Relaxed structures: Na2Mn3Cl8

In Na2Mn3Cl8, one Cl atom in 16 (3-fold site) was replaced by O or F. All runs used one cell of 26 atoms, in which the atoms and the lattice relaxed.

Na2Mn3Cl8 (R-3m), spin-polarized, relaxed in PBEsol (Quantum ESPRESSO):
{"group": "R-3m", "cell": {"a": 7.344, "c": 19.486}, "sites": [["Cl", "6c", 0, 0, 0.0958], ["Cl", "18h", 0.0163, 0.5082, 0.9053], ["Mn", "9d", 0, 0.5, 0.5], ["Na", "6c", 0, 0, 0.3411]]}

O substituting for Cl (3-fold site) in Na2Mn3Cl8 (R-3m), 1 in 16, spin-polarized, relaxed in PBEsol (Quantum ESPRESSO):
26
Lattice="-7.1531 -0.0003 0.0001 3.5763 -6.1949 -0.0001 3.5762 -2.0647 13.2548" pbc="T T T"
Na -3.579 -2.066 0.075
Cl -0.003 -6.142 1.856
Cl -1.744 -3.125 1.857
Cl 1.74 -3.125 1.856
O 3.571 -6.194 2.582
Mn -1.963 -5.262 3.2
Mn 1.955 -5.261 3.202
Mn -0.003 -1.867 3.2
Cl -0.002 -4.131 4.417
Cl -3.58 -4.162 4.758
Cl -5.396 -1.017 4.755
Cl -1.765 -1.017 4.758
Na -3.58 -2.066 6.553
Na 3.573 -6.195 6.699
Cl 1.732 -7.26 8.507
Cl 5.416 -7.259 8.506
Cl -0.002 -4.131 8.508
Cl 3.575 -4.069 8.507
Mn -0.002 -6.196 9.933
Mn -1.79 -3.099 9.933
Mn 1.786 -3.099 9.933
Cl -1.734 -5.131 11.362
Cl 1.73 -5.131 11.362
Cl -3.578 -2.066 11.363
Cl -0.002 -2.131 11.362
Na 3.575 -6.196 13.149

F substituting for Cl (3-fold site) in Na2Mn3Cl8 (R-3m), 1 in 16, spin-polarized, relaxed in PBEsol (Quantum ESPRESSO):
{"group": "R3m", "cell": {"a": 7.265, "c": 39.268}, "sites": [["Cl", "3a", 0, 0, 0.0478], ["Cl", "3a", 0, 0, 0.4527], ["Cl", "3a", 0, 0, 0.5499], ["Cl", "9b", 0.0108, 0.5054, 0.5476], ["Cl", "9b", 0.014, 0.507, 0.0477], ["Cl", "9b", 0.1736, 0.3471, 0.2868], ["Cl", "9b", 0.1736, 0.3471, 0.7863], ["F", "3a", 0, 0, 0.938], ["Mn", "9b", 0, 0.5, 0.7504], ["Mn", "9b", 0.1716, 0.3432, 0.5843], ["Na", "3a", 0, 0, 0.1701], ["Na", "3a", 0, 0, 0.3306], ["Na", "3a", 0, 0, 0.6705], ["Na", "3a", 0, 0, 0.8308]]}

F substituting for Cl (3-fold site) in Na2Mn3Cl8 (R-3m), 1 in 16, spin-polarized, relaxed in r2SCAN (VASP):
{"group": "R3m", "cell": {"a": 7.338, "c": 39.332}, "sites": [["Cl", "3a", 0, 0, 0.0474], ["Cl", "3a", 0, 0, 0.4531], ["Cl", "3a", 0, 0, 0.5498], ["Cl", "9b", 0.0107, 0.5054, 0.547], ["Cl", "9b", 0.0136, 0.5068, 0.0473], ["Cl", "9b", 0.1732, 0.3464, 0.2875], ["Cl", "9b", 0.1736, 0.3472, 0.7869], ["F", "3a", 0, 0, 0.9377], ["Mn", "9b", 0.1667, 0.3334, 0.0838], ["Mn", "9b", 0.172, 0.344, 0.5843], ["Na", "3a", 0, 0, 0.1704], ["Na", "3a", 0, 0, 0.3303], ["Na", "3a", 0, 0, 0.6707], ["Na", "3a", 0, 0, 0.8302]]}
